Relaxed structures: Cd5SSeTe3

In Cd5SSeTe3, a fraction x of the Cd atoms was replaced by Hg. Every composition used one cell of 10 atoms with 5 of these sites, and the atoms and the lattice relaxed.

Cd5SSeTe3 (Cm), relaxed in r2SCAN (our DFT code):
{"group": "Cm", "cell": {"a": 23.347, "b": 4.481, "c": 6.294, "beta": 105.61}, "sites": [["Cd", "2a", 0.11, 0.5, 0.6287], ["Cd", "2a", 0.2057, 0, 0.1686], ["Cd", "2a", 0.2903, 0.5, 0.773], ["Cd", "2a", 0.3943, 0, 0.414], ["Cd", "2a", 0.4997, 0.5, 0.0205], ["S", "2a", 0.2037, 0.5, 0.9535], ["Se", "2a", 0.2944, 0, 0.5421], ["Te", "2a", 0.0018, 0.5, 0.7525], ["Te", "2a", 0.1077, 0, 0.3555], ["Te", "2a", 0.3923, 0.5, 0.1417]]}

Cd5SSeTe3 (Cm), relaxed in HISS (our DFT code):
{"group": "Cm", "cell": {"a": 23.234, "b": 4.457, "c": 6.275, "beta": 105.65}, "sites": [["Cd", "2a", 0.1098, 0.5, 0.6283], ["Cd", "2a", 0.2056, 0, 0.1692], ["Cd", "2a", 0.2905, 0.5, 0.774], ["Cd", "2a", 0.3943, 0, 0.4136], ["Cd", "2a", 0.4997, 0.5, 0.0198], ["S", "2a", 0.2036, 0.5, 0.9528], ["Se", "2a", 0.2945, 0, 0.5421], ["Te", "2a", 0.0018, 0.5, 0.7526], ["Te", "2a", 0.1075, 0, 0.3554], ["Te", "2a", 0.3926, 0.5, 0.1421]]}

Cd5SSeTe3 (Cm), relaxed in vdW-DF-cx (SIESTA):
{"group": "Cm", "cell": {"a": 23.176, "b": 4.442, "c": 6.223, "beta": 105.57}, "sites": [["Cd", "2a", 0.1102, 0.5, 0.6302], ["Cd", "2a", 0.2066, 0, 0.1644], ["Cd", "2a", 0.2888, 0.5, 0.768], ["Cd", "2a", 0.395, 0, 0.4166], ["Cd", "2a", 0.4993, 0.5, 0.0261], ["S", "2a", 0.2037, 0.5, 0.9541], ["Se", "2a", 0.2943, 0, 0.5408], ["Te", "2a", 0.0023, 0.5, 0.7551], ["Te", "2a", 0.1087, 0, 0.3552], ["Te", "2a", 0.391, 0.5, 0.1396]]}

Cd4HgSSeTe3 (Cm), relaxed in PBEsol (our DFT code):
{"group": "Cm", "cell": {"a": 23.103, "b": 4.438, "c": 6.251, "beta": 105.67}, "sites": [["Cd", "2a", 0.1102, 0.5, 0.6286], ["Cd", "2a", 0.2056, 0, 0.1675], ["Cd", "2a", 0.2903, 0.5, 0.7726], ["Cd", "2a", 0.3944, 0, 0.4145], ["Hg", "2a", 0.4994, 0.5, 0.0214], ["S", "2a", 0.2038, 0.5, 0.9538], ["Se", "2a", 0.2942, 0, 0.5418], ["Te", "2a", 0.002, 0.5, 0.7515], ["Te", "2a", 0.1078, 0, 0.3558], ["Te", "2a", 0.3921, 0.5, 0.1425]]}

Cd4HgSSeTe3 (Cm), relaxed in vdW-DF-cx (SIESTA):
{"group": "Cm", "cell": {"a": 23.123, "b": 4.449, "c": 6.232, "beta": 105.64}, "sites": [["Cd", "2a", 0.1057, 0.5, 0.6266], ["Cd", "2a", 0.2112, 0, 0.1923], ["Cd", "2a", 0.2933, 0.5, 0.7525], ["Cd", "2a", 0.3893, 0, 0.408], ["Hg", "2a", 0.0007, 0, 0.0243], ["S", "2a", 0.2963, 0, 0.5486], ["Se", "2a", 0.2057, 0.5, 0.9546], ["Te", "2a", 0.1085, 0, 0.3574], ["Te", "2a", 0.3916, 0.5, 0.1381], ["Te", "2a", 0.4977, 0, 0.7477]]}

Cd2Hg3SSeTe3 (Cm), relaxed in PBEsol (our DFT code):
{"group": "Cm", "cell": {"a": 23.139, "b": 4.453, "c": 6.264, "beta": 105.6}, "sites": [["Cd", "2a", 0.1107, 0.5, 0.6293], ["Cd", "2a", 0.29, 0.5, 0.7697], ["Hg", "2a", 0.2044, 0, 0.1695], ["Hg", "2a", 0.3965, 0, 0.4149], ["Hg", "2a", 0.4985, 0.5, 0.0209], ["S", "2a", 0.2039, 0.5, 0.9513], ["Se", "2a", 0.2949, 0, 0.5428], ["Te", "2a", 0.0027, 0.5, 0.7544], ["Te", "2a", 0.1066, 0, 0.3563], ["Te", "2a", 0.3916, 0.5, 0.1408]]}

Cd2Hg3SSeTe3 (Cm), relaxed in HISS (our DFT code):
{"group": "Cm", "cell": {"a": 23.205, "b": 4.471, "c": 6.268, "beta": 105.57}, "sites": [["Cd", "2a", 0.1104, 0.5, 0.629], ["Cd", "2a", 0.2904, 0.5, 0.7714], ["Hg", "2a", 0.2044, 0, 0.1729], ["Hg", "2a", 0.3965, 0, 0.4126], ["Hg", "2a", 0.4986, 0.5, 0.0183], ["S", "2a", 0.2038, 0.5, 0.952], ["Se", "2a", 0.2952, 0, 0.5425], ["Te", "2a", 0.0021, 0.5, 0.7542], ["Te", "2a", 0.1064, 0, 0.3551], ["Te", "2a", 0.3924, 0.5, 0.1421]]}

Cd2Hg3SSeTe3 (Cm), relaxed in vdW-DF-cx (SIESTA):
{"group": "Cm", "cell": {"a": 23.131, "b": 4.452, "c": 6.24, "beta": 105.56}, "sites": [["Cd", "2a", 0.111, 0.5, 0.6329], ["Cd", "2a", 0.2892, 0.5, 0.7664], ["Hg", "2a", 0.2045, 0, 0.1631], ["Hg", "2a", 0.3964, 0, 0.4165], ["Hg", "2a", 0.499, 0.5, 0.025], ["S", "2a", 0.2043, 0.5, 0.9538], ["Se", "2a", 0.2944, 0, 0.54], ["Te", "2a", 0.0027, 0.5, 0.7556], ["Te", "2a", 0.1075, 0, 0.3573], ["Te", "2a", 0.3911, 0.5, 0.1395]]}

CdHg4SSeTe3 (Cm), relaxed in PBEsol (our DFT code):
{"group": "Cm", "cell": {"a": 23.136, "b": 4.455, "c": 6.28, "beta": 105.72}, "sites": [["Cd", "2a", 0.2056, 0, 0.2467], ["Hg", "2a", 0.1086, 0.5, 0.5915], ["Hg", "2a", 0.2906, 0.5, 0.8098], ["Hg", "2a", 0.396, 0, 0.3769], ["Hg", "2a", 0.4996, 0.5, 0.9742], ["S", "2a", 0.2033, 0.5, 0.4514], ["Se", "2a", 0.2941, 0, 0.0498], ["Te", "2a", 0.0019, 0.5, 0.2472], ["Te", "2a", 0.108, 0, 0.8603], ["Te", "2a", 0.3922, 0.5, 0.6422]]}

CdHg4SSeTe3 (Cm), relaxed in vdW-DF-cx (SIESTA):
{"group": "Cm", "cell": {"a": 23.076, "b": 4.457, "c": 6.232, "beta": 105.27}, "sites": [["Cd", "2a", 0.293, 0.5, 0.7516], ["Hg", "2a", 0.1051, 0.5, 0.6196], ["Hg", "2a", 0.2116, 0, 0.1931], ["Hg", "2a", 0.3923, 0, 0.4127], ["Hg", "2a", 0.4994, 0.5, 0.0248], ["S", "2a", 0.297, 0, 0.5509], ["Se", "2a", 0.2048, 0.5, 0.9523], ["Te", "2a", 0.1074, 0, 0.3532], ["Te", "2a", 0.3908, 0.5, 0.1394], ["Te", "2a", 0.4987, 0, 0.7522]]}

Hg5SSeTe3 (Cm), relaxed in PBEsol (our DFT code) (doubtful: two programs disagree under PBEsol):
{"group": "Cm", "cell": {"a": 23.17, "b": 4.459, "c": 6.291, "beta": 105.69}, "sites": [["Hg", "2a", 0.1092, 0.5, 0.6267], ["Hg", "2a", 0.2043, 0, 0.1653], ["Hg", "2a", 0.2914, 0.5, 0.7714], ["Hg", "2a", 0.3963, 0, 0.4163], ["Hg", "2a", 0.4991, 0.5, 0.0236], ["S", "2a", 0.2036, 0.5, 0.9514], ["Se", "2a", 0.2947, 0, 0.5395], ["Te", "2a", 0.0022, 0.5, 0.7566], ["Te", "2a", 0.1071, 0, 0.3556], ["Te", "2a", 0.3923, 0.5, 0.1437]]}

Hg5SSeTe3 (Cm), relaxed in HISS (our DFT code):
{"group": "Cm", "cell": {"a": 23.196, "b": 4.468, "c": 6.288, "beta": 105.67}, "sites": [["Hg", "2a", 0.109, 0.5, 0.6255], ["Hg", "2a", 0.2042, 0, 0.1684], ["Hg", "2a", 0.2917, 0.5, 0.7737], ["Hg", "2a", 0.3961, 0, 0.4145], ["Hg", "2a", 0.4992, 0.5, 0.0208], ["S", "2a", 0.2034, 0.5, 0.9514], ["Se", "2a", 0.2949, 0, 0.5408], ["Te", "2a", 0.002, 0.5, 0.7556], ["Te", "2a", 0.1068, 0, 0.3555], ["Te", "2a", 0.3928, 0.5, 0.1439]]}

Hg5SSeTe3 (Cm), relaxed in vdW-DF-cx (SIESTA):
{"group": "Cm", "cell": {"a": 23.089, "b": 4.451, "c": 6.244, "beta": 105.64}, "sites": [["Hg", "2a", 0.1089, 0.5, 0.5911], ["Hg", "2a", 0.2056, 0, 0.247], ["Hg", "2a", 0.2896, 0.5, 0.8098], ["Hg", "2a", 0.3962, 0, 0.3774], ["Hg", "2a", 0.4995, 0.5, 0.9731], ["S", "2a", 0.2032, 0.5, 0.4528], ["Se", "2a", 0.2949, 0, 0.0483], ["Te", "2a", 0.0022, 0.5, 0.2479], ["Te", "2a", 0.1082, 0, 0.86], ["Te", "2a", 0.3918, 0.5, 0.6425]]}
